Relaxed structures: BrF5

In BrF5, every Br atom was replaced by Cl or I. Each began in the structure of BrF5, and the atoms and the lattice relaxed within its symmetry.

BrF5 (Cmc21), relaxed in LDA (SIESTA):
{"group": "Cmc2_1", "cell": {"a": 6.114, "b": 7.006, "c": 7.214}, "sites": [["Br", "4a", 0, 0.1669, 0.0039], ["F", "4a", 0, 0.0074, 0.2991], ["F", "4a", 0, 0.3429, 0.8285], ["F", "4a", 0, 0.3604, 0.1679], ["F", "8b", 0.2026, 0.3192, 0.4956]]}

ClF5 (Cmc21), relaxed in r2SCAN+D3(BJ) (our DFT code):
{"group": "Cmc2_1", "cell": {"a": 6.152, "b": 7.113, "c": 7.64}, "sites": [["Cl", "4a", 0, 0.1796, 0.9952], ["F", "4a", 0, 0.0322, 0.8184], ["F", "4a", 0, 0.3468, 0.8544], ["F", "4a", 0, 0.347, 0.1494], ["F", "8b", 0.2265, 0.3085, 0.4867]]}

ClF5 (Cmc21), relaxed in rVV10 (our DFT code):
{"group": "Cmc2_1", "cell": {"a": 6.248, "b": 7.235, "c": 7.438}, "sites": [["Cl", "4a", 0, 0.1766, 0.9974], ["F", "4a", 0, 0.011, 0.822], ["F", "4a", 0, 0.3349, 0.8383], ["F", "4a", 0, 0.3533, 0.1519], ["F", "8b", 0.2231, 0.3154, 0.4905]]}

ClF5 (Cmc21), relaxed in HSE06+D3(BJ) (our DFT code):
{"group": "Cmc2_1", "cell": {"a": 6.374, "b": 7.451, "c": 7.764}, "sites": [["Cl", "4a", 0, 0.1844, 0.9958], ["F", "4a", 0, 0.0413, 0.8294], ["F", "4a", 0, 0.3379, 0.8543], ["F", "4a", 0, 0.3479, 0.1396], ["F", "8b", 0.2402, 0.3043, 0.4858]]}

IF5 (Cmc21), relaxed in r2SCAN+D3(BJ) (our DFT code):
{"group": "Cmc2_1", "cell": {"a": 6.56, "b": 6.814, "c": 8.66}, "sites": [["F", "4a", 0, 0.0253, 0.8007], ["F", "4a", 0, 0.3514, 0.1522], ["F", "4a", 0, 0.3684, 0.8686], ["F", "8b", 0.2141, 0.3018, 0.4853], ["I", "4a", 0, 0.1563, 0.9985]]}

IF5 (Cmc21), relaxed in rVV10 (our DFT code):
{"group": "Cmc2_1", "cell": {"a": 6.582, "b": 6.985, "c": 8.376}, "sites": [["F", "4a", 0, 0.0173, 0.7913], ["F", "4a", 0, 0.3528, 0.1608], ["F", "4a", 0, 0.3643, 0.8582], ["F", "8b", 0.2076, 0.3044, 0.49], ["I", "4a", 0, 0.1573, 0.0004]]}

IF5 (Cmc21), relaxed in HSE06+D3(BJ) (our DFT code):
{"group": "Cmc2_1", "cell": {"a": 6.677, "b": 7.063, "c": 8.61}, "sites": [["F", "4a", 0, 0.0333, 0.8018], ["F", "4a", 0, 0.3464, 0.1525], ["F", "4a", 0, 0.3634, 0.8694], ["F", "8b", 0.221, 0.3029, 0.4842], ["I", "4a", 0, 0.1595, 0.9987]]}
